Relaxed structures: CoNiSi2

Superlattices of CoNiSi2 and CoPtSi2 were built with (100) interfaces. Each has n planes of Ni and then n of Pt, and n was varied. Indices refer to the conventional cell of the ordered crystal (Pmm2). Each stands free: its atoms and lattice relaxed, so the two kinds of layer share one in-plane lattice. The two pure crystals are given unstrained, in the same structure.

Co2NiPtSi4 (Pmm2), 2 + 2 superlattice, spin-polarized, relaxed in PBEsol (VASP):
{"group": "Pmm2", "cell": {"a": 3.323, "b": 11.884, "c": 4.822}, "sites": [["Co", "1a", 0, 0, 0.6768], ["Co", "1b", 0, 0.5, 0.6669], ["Co", "2g", 0, 0.2636, 0.6722], ["Ni", "2h", 0.5, 0.3825, 0.3386], ["Pt", "2h", 0.5, 0.135, 0.3382], ["Si", "1a", 0, 0, 0.1482], ["Si", "1b", 0, 0.5, 0.1611], ["Si", "2g", 0, 0.2668, 0.1508], ["Si", "2h", 0.5, 0.1302, 0.8361], ["Si", "2h", 0.5, 0.3812, 0.8375]]}
